Relaxed structures: MgZn4O5

The Mg and Zn atoms of MgZn4O5 were arranged in different patterns on the sites that they share. All patterns used one cell of 20 atoms with 10 of these sites, and the atoms and the lattice relaxed.

MgZn4O5 (P3m1), P3m1 order with 20% unlike pairs, relaxed in r2SCAN (VASP):
{"group": "P3m1", "cell": {"a": 3.25, "c": 25.952}, "sites": [["Mg", "1b", "1/3", "2/3", 0.0777], ["Mg", "1b", "1/3", "2/3", 0.2765], ["O", "1a", 0, 0, 0.0995], ["O", "1a", 0, 0, 0.2986], ["O", "1a", 0, 0, 0.499], ["O", "1a", 0, 0, 0.6994], ["O", "1a", 0, 0, 0.9005], ["O", "1b", "1/3", "2/3", 0.0017], ["O", "1b", "1/3", "2/3", 0.2004], ["O", "1b", "1/3", "2/3", 0.3988], ["O", "1b", "1/3", "2/3", 0.5992], ["O", "1b", "1/3", "2/3", 0.7999], ["Zn", "1a", 0, 0, 0.1757], ["Zn", "1a", 0, 0, 0.375], ["Zn", "1a", 0, 0, 0.5755], ["Zn", "1a", 0, 0, 0.7759], ["Zn", "1a", 0, 0, 0.9772], ["Zn", "1b", "1/3", "2/3", 0.4753], ["Zn", "1b", "1/3", "2/3", 0.6757], ["Zn", "1b", "1/3", "2/3", 0.8765]]}

MgZn4O5 (P63mc), relaxed in r2SCAN (VASP):
{"group": "P6_3mc", "cell": {"a": 3.25, "c": 25.937}, "sites": [["Mg", "2b", "1/3", "2/3", 0.7777], ["O", "2b", "1/3", "2/3", 0.1008], ["O", "2b", "1/3", "2/3", 0.2995], ["O", "2b", "1/3", "2/3", 0.5003], ["O", "2b", "1/3", "2/3", 0.7017], ["O", "2b", "1/3", "2/3", 0.8997], ["Zn", "2b", "1/3", "2/3", 0.1774], ["Zn", "2b", "1/3", "2/3", 0.3758], ["Zn", "2b", "1/3", "2/3", 0.5771], ["Zn", "2b", "1/3", "2/3", 0.9764]]}

MgZn4O5 (P3m1), P3m1 order with 10% unlike pairs, relaxed in r2SCAN (VASP):
{"group": "P3m1", "cell": {"a": 3.249, "c": 25.962}, "sites": [["Mg", "1a", 0, 0, 0.3774], ["Mg", "1b", "1/3", "2/3", 0.2783], ["O", "1a", 0, 0, 0.1015], ["O", "1a", 0, 0, 0.3015], ["O", "1a", 0, 0, 0.4991], ["O", "1a", 0, 0, 0.6996], ["O", "1a", 0, 0, 0.9009], ["O", "1b", "1/3", "2/3", 0.0013], ["O", "1b", "1/3", "2/3", 0.2023], ["O", "1b", "1/3", "2/3", 0.3991], ["O", "1b", "1/3", "2/3", 0.5992], ["O", "1b", "1/3", "2/3", 0.8002], ["Zn", "1a", 0, 0, 0.1778], ["Zn", "1a", 0, 0, 0.5755], ["Zn", "1a", 0, 0, 0.7762], ["Zn", "1a", 0, 0, 0.9775], ["Zn", "1b", "1/3", "2/3", 0.0778], ["Zn", "1b", "1/3", "2/3", 0.4753], ["Zn", "1b", "1/3", "2/3", 0.6757], ["Zn", "1b", "1/3", "2/3", 0.877]]}
